Relaxed structures: In5AlSb6

In In5AlSb6, every Sb atom was replaced by P or As. Each began in the structure of In5AlSb6, and the atoms and the lattice relaxed within its symmetry.

In5AlAs6 (Immm), held on the lattice of In5AlSb6, relaxed in PBE (VASP):
{"group": "Immm", "cell": {"a": 5.058, "b": 8.23, "c": 15.884}, "sites": [["Al", "2a", 0, 0, 0], ["As", "4h", 0, 0.2672, 0.5], ["As", "8l", 0, 0.2229, 0.1155], ["In", "2d", 0, 0.5, 0], ["In", "4i", 0, 0, 0.3284], ["In", "4j", 0, 0.5, 0.3355]]}
